Relaxed structures: YSeF

In YSeF, one Se atom in 18 was replaced by Te or Bi. All runs used one cell of 54 atoms, in which the atoms and the lattice relaxed.

YSeF (P63/mmc), relaxed in r2SCAN+D3(BJ):
{"group": "P6_3/mmc", "cell": {"a": 3.964, "c": 7.962}, "sites": [["F", "2d", "1/3", "2/3", 0.75], ["Se", "2a", 0, 0, 0], ["Y", "2c", "1/3", "2/3", 0.25]]}

Te substituting for Se in YSeF (P63/mmc), 1 in 18, relaxed in r2SCAN:
{"group": "R-3m", "cell": {"a": 11.956, "c": 24.172}, "sites": [["F", "18h", 0.1093, 0.5546, 0.7516], ["F", "18h", 0.1107, 0.2214, 0.75], ["F", "18h", 0.1111, 0.2221, 0.4167], ["Se", "3b", 0, 0, 0.5], ["Se", "6c", 0, 0, 0.1676], ["Se", "6c", 0, 0, 0.3335], ["Se", "18f", 0, 0.3334, 0], ["Se", "18g", 0, 0.3327, 0.5], ["Te", "3a", 0, 0, 0], ["Y", "18h", 0.1085, 0.5542, 0.5802], ["Y", "18h", 0.1107, 0.5553, 0.9176], ["Y", "18h", 0.1111, 0.5556, 0.2504]]}

Te substituting for Se in YSeF (P63/mmc), 1 in 18, relaxed in PBEsol:
{"group": "R-3m", "cell": {"a": 11.851, "c": 23.896}, "sites": [["F", "18h", 0.1096, 0.5548, 0.7517], ["F", "18h", 0.1107, 0.2214, 0.75], ["F", "18h", 0.1111, 0.2221, 0.4166], ["Se", "3b", 0, 0, 0.5], ["Se", "6c", 0, 0, 0.1677], ["Se", "6c", 0, 0, 0.3334], ["Se", "18f", 0, 0.3329, 0], ["Se", "18g", 0, 0.3323, 0.5], ["Te", "3a", 0, 0, 0], ["Y", "18h", 0.1085, 0.5542, 0.5803], ["Y", "18h", 0.1107, 0.5553, 0.9175], ["Y", "18h", 0.1111, 0.5555, 0.2504]]}

Te substituting for Se in YSeF (P63/mmc), 1 in 18, relaxed in r2SCAN+D3(BJ):
{"group": "R-3m", "cell": {"a": 11.913, "c": 24.03}, "sites": [["F", "18h", 0.1094, 0.5547, 0.7517], ["F", "18h", 0.1107, 0.2214, 0.75], ["F", "18h", 0.1111, 0.2221, 0.4167], ["Se", "3b", 0, 0, 0.5], ["Se", "6c", 0, 0, 0.1677], ["Se", "6c", 0, 0, 0.3335], ["Se", "18f", 0, 0.3332, 0], ["Se", "18g", 0, 0.3326, 0.5], ["Te", "3a", 0, 0, 0], ["Y", "18h", 0.1085, 0.5542, 0.5803], ["Y", "18h", 0.1107, 0.5553, 0.9176], ["Y", "18h", 0.1111, 0.2222, 0.5837]]}

Bi substituting for Se in YSeF (P63/mmc), 1 in 18, spin-polarized, relaxed in r2SCAN:
{"group": "R-3m", "cell": {"a": 11.942, "c": 24.335}, "sites": [["Bi", "3a", 0, 0, 0], ["F", "18h", 0.1084, 0.5542, 0.7525], ["F", "18h", 0.1108, 0.2215, 0.75], ["F", "18h", 0.111, 0.5555, 0.0831], ["Se", "3b", 0, 0, 0.5], ["Se", "6c", 0, 0, 0.1689], ["Se", "6c", 0, 0, 0.3336], ["Se", "18f", 0, 0.3322, 0], ["Se", "18g", 0, 0.3318, 0.5], ["Y", "18h", 0.1089, 0.5545, 0.578], ["Y", "18h", 0.1108, 0.5554, 0.9181], ["Y", "18h", 0.1111, 0.2222, 0.5839]]}

Bi substituting for Se in YSeF (P63/mmc), 1 in 18, spin-polarized, relaxed in PBEsol:
{"group": "R-3m", "cell": {"a": 11.837, "c": 24.063}, "sites": [["Bi", "3a", 0, 0, 0], ["F", "18h", 0.1087, 0.5543, 0.7526], ["F", "18h", 0.1108, 0.2215, 0.75], ["F", "18h", 0.111, 0.5555, 0.083], ["Se", "3b", 0, 0, 0.5], ["Se", "6c", 0, 0, 0.1689], ["Se", "6c", 0, 0, 0.3335], ["Se", "18f", 0, 0.3315, 0], ["Se", "18g", 0, 0.3312, 0.5], ["Y", "18h", 0.1089, 0.5545, 0.578], ["Y", "18h", 0.1108, 0.5554, 0.918], ["Y", "18h", 0.1111, 0.2221, 0.5839]]}

Bi substituting for Se in YSeF (P63/mmc), 1 in 18, spin-polarized, relaxed in r2SCAN+D3(BJ):
{"group": "R-3m", "cell": {"a": 11.9, "c": 24.189}, "sites": [["Bi", "3a", 0, 0, 0], ["F", "18h", 0.1086, 0.5543, 0.7525], ["F", "18h", 0.1108, 0.2216, 0.75], ["F", "18h", 0.1111, 0.5555, 0.083], ["Se", "3b", 0, 0, 0.5], ["Se", "6c", 0, 0, 0.1689], ["Se", "6c", 0, 0, 0.3335], ["Se", "18f", 0, 0.332, 0], ["Se", "18g", 0, 0.3315, 0.5], ["Y", "18h", 0.1089, 0.5545, 0.5781], ["Y", "18h", 0.1108, 0.5554, 0.918], ["Y", "18h", 0.1111, 0.2221, 0.5839]]}
